Relaxed structures: LaCuO2

In LaCuO2, every La atom was replaced by Sc or Y. Each began in the structure of LaCuO2, and the atoms and the lattice relaxed within its symmetry.

LaCuO2 (R-3m), relaxed in PBE (ABINIT):
{"group": "R-3m", "cell": {"a": 3.874, "c": 17.066}, "sites": [["Cu", "3a", 0, 0, 0], ["La", "3b", 0, 0, 0.5], ["O", "6c", 0, 0, 0.1065]]}

ScCuO2 (R-3m), relaxed in PBE+U (SIESTA):
{"group": "R-3m", "cell": {"a": 3.238, "c": 17.331}, "sites": [["Cu", "3a", 0, 0, 0], ["O", "6c", 0, 0, 0.1078], ["Sc", "3b", 0, 0, 0.5]]}

YCuO2 (R-3m), relaxed in PBE+U (SIESTA):
{"group": "R-3m", "cell": {"a": 3.55, "c": 17.35}, "sites": [["Cu", "3a", 0, 0, 0], ["O", "6c", 0, 0, 0.107], ["Y", "3b", 0, 0, 0.5]]}

YCuO2 (R-3m), held on the lattice of LaCuO2, relaxed in PBEsol (VASP):
{"group": "R-3m", "cell": {"a": 3.819, "c": 16.806}, "sites": [["Cu", "3a", 0, 0, 0], ["O", "6c", 0, 0, 0.1095], ["Y", "3b", 0, 0, 0.5]]}

YCuO2 (R-3m), held on the lattice of LaCuO2, relaxed in PBE (ABINIT):
{"group": "R-3m", "cell": {"a": 3.874, "c": 17.066}, "sites": [["Cu", "3a", 0, 0, 0], ["O", "6c", 0, 0, 0.1093], ["Y", "3b", 0, 0, 0.5]]}

YCuO2 (R-3m), held on the lattice of LaCuO2, relaxed in r2SCAN (VASP):
{"group": "R-3m", "cell": {"a": 3.845, "c": 16.945}, "sites": [["Cu", "3a", 0, 0, 0], ["O", "6c", 0, 0, 0.1092], ["Y", "3b", 0, 0, 0.5]]}

YCuO2 (R-3m), held on the lattice of LaCuO2, relaxed in PBE+U (SIESTA):
{"group": "R-3m", "cell": {"a": 3.865, "c": 17.282}, "sites": [["Cu", "3a", 0, 0, 0], ["O", "6c", 0, 0, 0.1097], ["Y", "3b", 0, 0, 0.5]]}
